Crystal record: Nb8Pd (Fmmm)

The starting structure is a calculated one from the Alexandria database (agm005548410).

The geometry is from r2SCAN (our DFT code, 500 eV cutoff) under symmetry constraints. Values from the hybrid HSE06 (our DFT code), PBEsol (our DFT code) and the machine-learned potential MACE-MPA-0 follow a separate relaxation.

Computing times, on virtual CPUs of a shared AMD EPYC server
Method | k-points | One run
r2SCAN (our DFT code) | 8×8×8 | 80 s on 1 CPU
PBEsol (our DFT code) | 8×8×8 | 78 s on 1 CPU
SCAN+rVV10 (VASP) | 8×8×8 | not given
r2SCAN+SOC (our DFT code) | 8×8×8 | 85 s on 4 CPUs
HSE06 (our DFT code) | 8×8×8 | 60 s on 12 CPUs
HISS (our DFT code) | 8×8×8 | 70 s on 12 CPUs
MACE-MPA-0 | n/a | under 1 s on 1 CPU
One run is the wall time to compute the 9-atom cell from scratch, at fixed geometry with those k-points, plus any analysis of its bands, orbitals and charges, which differs between methods.

HSE06 tends to make a metal's bands too wide and its moments too large, so a GGA is often nearer to measurement. The density of states is a broadened average over interpolated bands, and can be 20% or more from the value at the Fermi level itself.

The crystal is orthorhombic (Fmmm). Its primitive cell in POSCAR format:
Nb8Pd
1.0
4.6308 0 0
-2.3154 -4.9563 0
-2.3154 0 -6.9083
Nb Pd
8 1
Direct
0.666 0.3321 0
0.334 0.6679 0
0.6636 0 0.3273
0.3364 0 0.6727
0.6676 0.6681 0.667
0.3324 0.3319 0.333
0.9994 0.3319 0.667
0.0006 0.6681 0.333
0 0 0

Property | r2SCAN | HSE06 | PBEsol | MACE-MPA-0
Formation energy (eV/atom) | −0.056 | −0.069 | −0.060 | −0.062
Volume per atom (Å³) | 17.62 | 17.41 | 17.17 | 17.87
Bulk modulus (GPa) | 182 | n/a | 191 | 181
Density of states at E_F (states/eV per atom) | 0.92 | 0.76 | 0.92 | n/a
Shear modulus (GPa) | 52 | n/a | 59 | 38
Debye temperature from elasticity (K) | 312 | n/a | 330 | 267
Highest phonon at Γ (cm⁻¹) | n/a | n/a | 215 | 200

It has no band gap in r2SCAN, and the states at the Fermi level are mainly Nb d. It has none in HSE06 or HISS either. The tight-binding model GFN1-xTB disagrees on the bulk modulus, giving 100 GPa.

At 0 K, PBEsol finds no imaginary vibration at the zone centre.